Relaxed structures: Sn5S3Se7

Biaxial strain was applied to Sn5S3Se7 in the (0001) plane. Positive strain is tensile. The atoms and the rest of the lattice relaxed, so that the only stress is the imposed one.

Sn5S3Se7 (P3m1), relaxed in rev-vdW-DF2 (VASP):
{"group": "P3m1", "cell": {"a": 3.812, "c": 30.127}, "sites": [["S", "1b", "1/3", "2/3", 0.2557], ["S", "1b", "1/3", "2/3", 0.4523], ["S", "1c", "2/3", "1/3", 0.5433], ["Se", "1b", "1/3", "2/3", 0.0557], ["Se", "1b", "1/3", "2/3", 0.6448], ["Se", "1b", "1/3", "2/3", 0.8504], ["Se", "1c", "2/3", "1/3", 0.1541], ["Se", "1c", "2/3", "1/3", 0.3508], ["Se", "1c", "2/3", "1/3", 0.743], ["Se", "1c", "2/3", "1/3", 0.9483], ["Sn", "1a", 0, 0, 0.002], ["Sn", "1a", 0, 0, 0.2075], ["Sn", "1a", 0, 0, 0.4041], ["Sn", "1a", 0, 0, 0.5913], ["Sn", "1a", 0, 0, 0.7967]]}

Sn5S3Se7 (P3m1), relaxed in LDA (CP2K):
{"group": "P3m1", "cell": {"a": 3.757, "c": 29.048}, "sites": [["S", "1b", "1/3", "2/3", 0.2588], ["S", "1b", "1/3", "2/3", 0.4545], ["S", "1c", "2/3", "1/3", 0.5394], ["Se", "1b", "1/3", "2/3", 0.0569], ["Se", "1b", "1/3", "2/3", 0.6428], ["Se", "1b", "1/3", "2/3", 0.8503], ["Se", "1c", "2/3", "1/3", 0.1553], ["Se", "1c", "2/3", "1/3", 0.3512], ["Se", "1c", "2/3", "1/3", 0.7414], ["Se", "1c", "2/3", "1/3", 0.9479], ["Sn", "1a", 0, 0, 0.0024], ["Sn", "1a", 0, 0, 0.2094], ["Sn", "1a", 0, 0, 0.4052], ["Sn", "1a", 0, 0, 0.5886], ["Sn", "1a", 0, 0, 0.7958]]}

Sn5S3Se7 (P3m1), -3% biaxial strain in the (0001) plane, relaxed in r2SCAN+D3(BJ) (VASP):
{"group": "P3m1", "cell": {"a": 3.663, "c": 31.388}, "sites": [["S", "1b", "1/3", "2/3", 0.2533], ["S", "1b", "1/3", "2/3", 0.4503], ["S", "1c", "2/3", "1/3", 0.5457], ["Se", "1b", "1/3", "2/3", 0.0536], ["Se", "1b", "1/3", "2/3", 0.6441], ["Se", "1b", "1/3", "2/3", 0.8491], ["Se", "1c", "2/3", "1/3", 0.1548], ["Se", "1c", "2/3", "1/3", 0.352], ["Se", "1c", "2/3", "1/3", 0.7454], ["Se", "1c", "2/3", "1/3", 0.95], ["Sn", "1a", 0, 0, 0.0018], ["Sn", "1a", 0, 0, 0.2065], ["Sn", "1a", 0, 0, 0.4036], ["Sn", "1a", 0, 0, 0.5924], ["Sn", "1a", 0, 0, 0.7973]]}

Sn5S3Se7 (P3m1), -3% biaxial strain in the (0001) plane, relaxed in rev-vdW-DF2 (VASP):
{"group": "P3m1", "cell": {"a": 3.698, "c": 31.021}, "sites": [["S", "1b", "1/3", "2/3", 0.255], ["S", "1b", "1/3", "2/3", 0.4517], ["S", "1c", "2/3", "1/3", 0.5441], ["Se", "1b", "1/3", "2/3", 0.0553], ["Se", "1b", "1/3", "2/3", 0.6451], ["Se", "1b", "1/3", "2/3", 0.8503], ["Se", "1c", "2/3", "1/3", 0.1539], ["Se", "1c", "2/3", "1/3", 0.3507], ["Se", "1c", "2/3", "1/3", 0.7437], ["Se", "1c", "2/3", "1/3", 0.9487], ["Sn", "1a", 0, 0, 0.002], ["Sn", "1a", 0, 0, 0.2069], ["Sn", "1a", 0, 0, 0.4037], ["Sn", "1a", 0, 0, 0.592], ["Sn", "1a", 0, 0, 0.797]]}

Sn5S3Se7 (P3m1), -3% biaxial strain in the (0001) plane, relaxed in LDA (CP2K):
{"group": "P3m1", "cell": {"a": 3.645, "c": 30.088}, "sites": [["S", "1b", "1/3", "2/3", 0.2574], ["S", "1b", "1/3", "2/3", 0.4533], ["S", "1c", "2/3", "1/3", 0.5412], ["Se", "1b", "1/3", "2/3", 0.056], ["Se", "1b", "1/3", "2/3", 0.6433], ["Se", "1b", "1/3", "2/3", 0.85], ["Se", "1c", "2/3", "1/3", 0.1551], ["Se", "1c", "2/3", "1/3", 0.3512], ["Se", "1c", "2/3", "1/3", 0.7426], ["Se", "1c", "2/3", "1/3", 0.9486], ["Sn", "1a", 0, 0, 0.0023], ["Sn", "1a", 0, 0, 0.2086], ["Sn", "1a", 0, 0, 0.4046], ["Sn", "1a", 0, 0, 0.5898], ["Sn", "1a", 0, 0, 0.7962]]}

Sn5S3Se7 (P3m1), -1.5% biaxial strain in the (0001) plane, relaxed in r2SCAN+D3(BJ) (VASP):
{"group": "P3m1", "cell": {"a": 3.72, "c": 31.055}, "sites": [["S", "1b", "1/3", "2/3", 0.2536], ["S", "1b", "1/3", "2/3", 0.4503], ["S", "1c", "2/3", "1/3", 0.5455], ["Se", "1b", "1/3", "2/3", 0.0537], ["Se", "1b", "1/3", "2/3", 0.6438], ["Se", "1b", "1/3", "2/3", 0.8488], ["Se", "1c", "2/3", "1/3", 0.1553], ["Se", "1c", "2/3", "1/3", 0.3521], ["Se", "1c", "2/3", "1/3", 0.7452], ["Se", "1c", "2/3", "1/3", 0.9501], ["Sn", "1a", 0, 0, 0.0019], ["Sn", "1a", 0, 0, 0.2069], ["Sn", "1a", 0, 0, 0.4037], ["Sn", "1a", 0, 0, 0.5921], ["Sn", "1a", 0, 0, 0.797]]}

Sn5S3Se7 (P3m1), -1.5% biaxial strain in the (0001) plane, relaxed in rev-vdW-DF2 (VASP):
{"group": "P3m1", "cell": {"a": 3.755, "c": 30.602}, "sites": [["S", "1b", "1/3", "2/3", 0.2552], ["S", "1b", "1/3", "2/3", 0.4519], ["S", "1c", "2/3", "1/3", 0.5438], ["Se", "1b", "1/3", "2/3", 0.0554], ["Se", "1b", "1/3", "2/3", 0.645], ["Se", "1b", "1/3", "2/3", 0.8504], ["Se", "1c", "2/3", "1/3", 0.1539], ["Se", "1c", "2/3", "1/3", 0.3507], ["Se", "1c", "2/3", "1/3", 0.7435], ["Se", "1c", "2/3", "1/3", 0.9486], ["Sn", "1a", 0, 0, 0.002], ["Sn", "1a", 0, 0, 0.2071], ["Sn", "1a", 0, 0, 0.4038], ["Sn", "1a", 0, 0, 0.5917], ["Sn", "1a", 0, 0, 0.7969]]}

Sn5S3Se7 (P3m1), -1.5% biaxial strain in the (0001) plane, relaxed in LDA (CP2K):
{"group": "P3m1", "cell": {"a": 3.701, "c": 29.591}, "sites": [["S", "1b", "1/3", "2/3", 0.258], ["S", "1b", "1/3", "2/3", 0.4539], ["S", "1c", "2/3", "1/3", 0.5403], ["Se", "1b", "1/3", "2/3", 0.0564], ["Se", "1b", "1/3", "2/3", 0.643], ["Se", "1b", "1/3", "2/3", 0.8501], ["Se", "1c", "2/3", "1/3", 0.1552], ["Se", "1c", "2/3", "1/3", 0.3513], ["Se", "1c", "2/3", "1/3", 0.742], ["Se", "1c", "2/3", "1/3", 0.9483], ["Sn", "1a", 0, 0, 0.0023], ["Sn", "1a", 0, 0, 0.2089], ["Sn", "1a", 0, 0, 0.4049], ["Sn", "1a", 0, 0, 0.5892], ["Sn", "1a", 0, 0, 0.796]]}

Sn5S3Se7 (P3m1), +1.5% biaxial strain in the (0001) plane, relaxed in r2SCAN+D3(BJ) (VASP):
{"group": "P3m1", "cell": {"a": 3.833, "c": 30.277}, "sites": [["S", "1b", "1/3", "2/3", 0.2542], ["S", "1b", "1/3", "2/3", 0.4506], ["S", "1c", "2/3", "1/3", 0.545], ["Se", "1b", "1/3", "2/3", 0.054], ["Se", "1b", "1/3", "2/3", 0.6432], ["Se", "1b", "1/3", "2/3", 0.8485], ["Se", "1c", "2/3", "1/3", 0.1559], ["Se", "1c", "2/3", "1/3", 0.3525], ["Se", "1c", "2/3", "1/3", 0.7446], ["Se", "1c", "2/3", "1/3", 0.9501], ["Sn", "1a", 0, 0, 0.002], ["Sn", "1a", 0, 0, 0.2075], ["Sn", "1a", 0, 0, 0.404], ["Sn", "1a", 0, 0, 0.5915], ["Sn", "1a", 0, 0, 0.7965]]}

Sn5S3Se7 (P3m1), +1.5% biaxial strain in the (0001) plane, relaxed in rev-vdW-DF2 (VASP):
{"group": "P3m1", "cell": {"a": 3.869, "c": 29.585}, "sites": [["S", "1b", "1/3", "2/3", 0.2564], ["S", "1b", "1/3", "2/3", 0.4528], ["S", "1c", "2/3", "1/3", 0.5426], ["Se", "1b", "1/3", "2/3", 0.0561], ["Se", "1b", "1/3", "2/3", 0.6447], ["Se", "1b", "1/3", "2/3", 0.8506], ["Se", "1c", "2/3", "1/3", 0.1541], ["Se", "1c", "2/3", "1/3", 0.3508], ["Se", "1c", "2/3", "1/3", 0.7425], ["Se", "1c", "2/3", "1/3", 0.948], ["Sn", "1a", 0, 0, 0.0021], ["Sn", "1a", 0, 0, 0.2078], ["Sn", "1a", 0, 0, 0.4044], ["Sn", "1a", 0, 0, 0.5909], ["Sn", "1a", 0, 0, 0.7965]]}

Sn5S3Se7 (P3m1), +1.5% biaxial strain in the (0001) plane, relaxed in LDA (CP2K):
{"group": "P3m1", "cell": {"a": 3.814, "c": 28.424}, "sites": [["S", "1b", "1/3", "2/3", 0.26], ["S", "1b", "1/3", "2/3", 0.4554], ["S", "1c", "2/3", "1/3", 0.538], ["Se", "1b", "1/3", "2/3", 0.0576], ["Se", "1b", "1/3", "2/3", 0.6424], ["Se", "1b", "1/3", "2/3", 0.8507], ["Se", "1c", "2/3", "1/3", 0.1554], ["Se", "1c", "2/3", "1/3", 0.3511], ["Se", "1c", "2/3", "1/3", 0.7405], ["Se", "1c", "2/3", "1/3", 0.9475], ["Sn", "1a", 0, 0, 0.0025], ["Sn", "1a", 0, 0, 0.2101], ["Sn", "1a", 0, 0, 0.4057], ["Sn", "1a", 0, 0, 0.5876], ["Sn", "1a", 0, 0, 0.7955]]}

Sn5S3Se7 (P3m1), +3% biaxial strain in the (0001) plane, relaxed in r2SCAN+D3(BJ) (VASP):
{"group": "P3m1", "cell": {"a": 3.89, "c": 29.814}, "sites": [["S", "1b", "1/3", "2/3", 0.2543], ["S", "1b", "1/3", "2/3", 0.4509], ["S", "1c", "2/3", "1/3", 0.5446], ["Se", "1b", "1/3", "2/3", 0.0542], ["Se", "1b", "1/3", "2/3", 0.6429], ["Se", "1b", "1/3", "2/3", 0.8488], ["Se", "1c", "2/3", "1/3", 0.1558], ["Se", "1c", "2/3", "1/3", 0.3525], ["Se", "1c", "2/3", "1/3", 0.7445], ["Se", "1c", "2/3", "1/3", 0.95], ["Sn", "1a", 0, 0, 0.002], ["Sn", "1a", 0, 0, 0.2076], ["Sn", "1a", 0, 0, 0.4042], ["Sn", "1a", 0, 0, 0.5911], ["Sn", "1a", 0, 0, 0.7966]]}

Sn5S3Se7 (P3m1), +3% biaxial strain in the (0001) plane, relaxed in rev-vdW-DF2 (VASP):
{"group": "P3m1", "cell": {"a": 3.927, "c": 28.966}, "sites": [["S", "1b", "1/3", "2/3", 0.2573], ["S", "1b", "1/3", "2/3", 0.4533], ["S", "1c", "2/3", "1/3", 0.5414], ["Se", "1b", "1/3", "2/3", 0.0569], ["Se", "1b", "1/3", "2/3", 0.6444], ["Se", "1b", "1/3", "2/3", 0.851], ["Se", "1c", "2/3", "1/3", 0.1542], ["Se", "1c", "2/3", "1/3", 0.3504], ["Se", "1c", "2/3", "1/3", 0.7418], ["Se", "1c", "2/3", "1/3", 0.9478], ["Sn", "1a", 0, 0, 0.0023], ["Sn", "1a", 0, 0, 0.2083], ["Sn", "1a", 0, 0, 0.4045], ["Sn", "1a", 0, 0, 0.5901], ["Sn", "1a", 0, 0, 0.7963]]}

Sn5S3Se7 (P3m1), +3% biaxial strain in the (0001) plane, relaxed in LDA (CP2K):
{"group": "P3m1", "cell": {"a": 3.87, "c": 27.696}, "sites": [["S", "1b", "1/3", "2/3", 0.2611], ["S", "1b", "1/3", "2/3", 0.4566], ["S", "1c", "2/3", "1/3", 0.5365], ["Se", "1b", "1/3", "2/3", 0.0584], ["Se", "1b", "1/3", "2/3", 0.6423], ["Se", "1b", "1/3", "2/3", 0.8514], ["Se", "1c", "2/3", "1/3", 0.1551], ["Se", "1c", "2/3", "1/3", 0.351], ["Se", "1c", "2/3", "1/3", 0.7396], ["Se", "1c", "2/3", "1/3", 0.9466], ["Sn", "1a", 0, 0, 0.0025], ["Sn", "1a", 0, 0, 0.2105], ["Sn", "1a", 0, 0, 0.4062], ["Sn", "1a", 0, 0, 0.5868], ["Sn", "1a", 0, 0, 0.7954]]}

Sn5S3Se7 (P3m1), +3% biaxial strain in the (0001) plane, other dimensions held, relaxed in r2SCAN+D3(BJ) (VASP):
{"group": "P3m1", "cell": {"a": 3.89, "c": 30.686}, "sites": [["S", "1b", "1/3", "2/3", 0.2534], ["S", "1b", "1/3", "2/3", 0.4497], ["S", "1c", "2/3", "1/3", 0.5458], ["Se", "1b", "1/3", "2/3", 0.0526], ["Se", "1b", "1/3", "2/3", 0.6417], ["Se", "1b", "1/3", "2/3", 0.8472], ["Se", "1c", "2/3", "1/3", 0.1574], ["Se", "1c", "2/3", "1/3", 0.3539], ["Se", "1c", "2/3", "1/3", 0.7457], ["Se", "1c", "2/3", "1/3", 0.9511], ["Sn", "1a", 0, 0, 0.0018], ["Sn", "1a", 0, 0, 0.2079], ["Sn", "1a", 0, 0, 0.4042], ["Sn", "1a", 0, 0, 0.5912], ["Sn", "1a", 0, 0, 0.7964]]}

Sn5S3Se7 (P3m1), +3% biaxial strain in the (0001) plane, other dimensions held, relaxed in rev-vdW-DF2 (VASP):
{"group": "P3m1", "cell": {"a": 3.927, "c": 30.124}, "sites": [["S", "1b", "1/3", "2/3", 0.2554], ["S", "1b", "1/3", "2/3", 0.4515], ["S", "1c", "2/3", "1/3", 0.5436], ["Se", "1b", "1/3", "2/3", 0.0546], ["Se", "1b", "1/3", "2/3", 0.643], ["Se", "1b", "1/3", "2/3", 0.8491], ["Se", "1c", "2/3", "1/3", 0.1559], ["Se", "1c", "2/3", "1/3", 0.3522], ["Se", "1c", "2/3", "1/3", 0.7438], ["Se", "1c", "2/3", "1/3", 0.9493], ["Sn", "1a", 0, 0, 0.0019], ["Sn", "1a", 0, 0, 0.2082], ["Sn", "1a", 0, 0, 0.4044], ["Sn", "1a", 0, 0, 0.5906], ["Sn", "1a", 0, 0, 0.7964]]}

Sn5S3Se7 (P3m1), +3% biaxial strain in the (0001) plane, other dimensions held, relaxed in LDA (CP2K):
{"group": "P3m1", "cell": {"a": 3.87, "c": 29.044}, "sites": [["S", "1b", "1/3", "2/3", 0.26], ["S", "1b", "1/3", "2/3", 0.455], ["S", "1c", "2/3", "1/3", 0.5368], ["Se", "1b", "1/3", "2/3", 0.056], ["Se", "1b", "1/3", "2/3", 0.6382], ["Se", "1b", "1/3", "2/3", 0.8491], ["Se", "1c", "2/3", "1/3", 0.1585], ["Se", "1c", "2/3", "1/3", 0.3538], ["Se", "1c", "2/3", "1/3", 0.7421], ["Se", "1c", "2/3", "1/3", 0.949], ["Sn", "1a", 0, 0, 0.0025], ["Sn", "1a", 0, 0, 0.2116], ["Sn", "1a", 0, 0, 0.4067], ["Sn", "1a", 0, 0, 0.5851], ["Sn", "1a", 0, 0, 0.7955]]}
